Trigonal BiSbScFeO6 from first principles

This crystal was derived from BiFeO3 (R3c) by replacing 50% of the Fe by Sc in an ordered pattern, then replacing 50% of the Bi by Sb in an ordered pattern.

We optimised the atoms and lattice with plane-wave PBEsol in VASP, keeping the symmetry. We then ran the hybrid HSE06 (VASP) and SCAN (VASP) on the result. For comparison we relaxed it with the machine-learned potential SevenNet-0.

Computing times, on virtual CPUs of a shared server
Method | k-points | One run
PBEsol (VASP) | 6×6×6 | 4.2 min on 2 CPUs
SCAN (VASP) | 6×6×6 | 4.3 min on 4 CPUs
HSE06 (VASP) | 3×3×3 | 8.9 min on 8 CPUs
SevenNet-0 | n/a | under 1 s on 1 CPU
One run is the wall time to compute the 10-atom cell from scratch, at fixed geometry with those k-points, plus any analysis of its bands, orbitals and charges, which differs between methods.

The HSE06 k-mesh misses a band edge, which was reached by a step of 0.17 eV along the PBEsol bands. Spin-orbit coupling is left out of the properties listed below, though the crystal holds Bi. In PBEsol, the valence edge lies off the points of symmetry and was only roughly located, which at times puts the hole mass 10% or more off. The spins were started parallel, and another order may lie lower.

Property | Method and value
Band gap (eV) | PBEsol gives 0.91, HSE06 gives 2.97, SCAN gives 1.66
Formation energy (eV/atom) | PBEsol gives −1.846
Spin moment per atom (μB) | PBEsol gives 0.50, HSE06 gives 0.50, SCAN gives 0.50
Volume per atom (Å³) | PBEsol gives 13.05, SevenNet-0 gives 13.74
Bulk modulus (GPa) | SevenNet-0 gives 52
Harmonic-mean hole mass (m_e) | PBEsol gives 6.22, SCAN gives 2.27

In PBEsol the valence edge is mainly O p and Fe d; the conduction edge is mainly Fe d. In Quantum ESPRESSO, PBEsol gives a band gap of 1.08 eV.

At 0 K, SevenNet-0 finds no imaginary vibration in a supercell of 80 atoms.

Trigonal, R3 (No. 146, hexagonal axes), with a = 5.658 Å, c = 14.123 Å
O 9b (0.3179, 0.2287, 0.1161), 9b (0.1056, 0.3672, 0.2812)
Sc 3a (0, 0, 0.2191)
Fe 3a (0, 0, 0.7271)
Sb 3a (0, 0, 0.5140)
Bi 3a (0, 0, 0.0018)

Sc has 6 O at 2.05 to 2.17 Å; Fe has 6 O at 1.92 to 2.21 Å; Bi has 6 O at 2.28 to 2.51 Å.